Relaxed structures: CoNi5

Biaxial strain was applied to CoNi5 in the (001) plane. Positive strain is tensile. Indices refer to the conventional cell of the ordered crystal (C2/m). On the cubic axes of the simpler crystal in which Co and Ni aren't told apart, (001) is of the type {111}. The atoms and the rest of the lattice relaxed, so that the only stress is the imposed one.

CoNi5 (C2/m), -2% biaxial strain in the (001) plane, spin-polarized, relaxed in PBEsol (VASP):
{"group": "C2/m", "cell": {"a": 4.155, "b": 7.192, "c": 4.277, "beta": 109.0}, "sites": [["Co", "2d", 0, 0.5, 0.5], ["Ni", "2a", 0, 0, 0], ["Ni", "4g", 0, 0.3341, 0], ["Ni", "4h", 0, 0.1664, 0.5]]}

CoNi5 (C2/m), -1% biaxial strain in the (001) plane, spin-polarized, relaxed in PBEsol (VASP):
{"group": "C2/m", "cell": {"a": 4.198, "b": 7.266, "c": 4.259, "beta": 109.28}, "sites": [["Co", "2d", 0, 0.5, 0.5], ["Ni", "2a", 0, 0, 0], ["Ni", "4g", 0, 0.3341, 0], ["Ni", "4h", 0, 0.1664, 0.5]]}

CoNi5 (C2/m), +1% biaxial strain in the (001) plane, spin-polarized, relaxed in PBEsol (VASP):
{"group": "C2/m", "cell": {"a": 4.283, "b": 7.412, "c": 4.224, "beta": 109.84}, "sites": [["Co", "2d", 0, 0.5, 0.5], ["Ni", "2a", 0, 0, 0], ["Ni", "4g", 0, 0.3343, 0], ["Ni", "4h", 0, 0.1663, 0.5]]}

CoNi5 (C2/m), +2% biaxial strain in the (001) plane, spin-polarized, relaxed in PBEsol (VASP):
{"group": "C2/m", "cell": {"a": 4.325, "b": 7.486, "c": 4.208, "beta": 110.13}, "sites": [["Co", "2d", 0, 0.5, 0.5], ["Ni", "2a", 0, 0, 0], ["Ni", "4g", 0, 0.3344, 0], ["Ni", "4h", 0, 0.1663, 0.5]]}

CoNi5 (C2/m), +2% biaxial strain in the (001) plane, other dimensions held, spin-polarized, relaxed in PBEsol (VASP):
{"group": "C2/m", "cell": {"a": 4.325, "b": 7.486, "c": 4.251, "beta": 109.92}, "sites": [["Co", "2d", 0, 0.5, 0.5], ["Ni", "2a", 0, 0, 0], ["Ni", "4g", 0, 0.3344, 0], ["Ni", "4h", 0, 0.1663, 0.5]]}
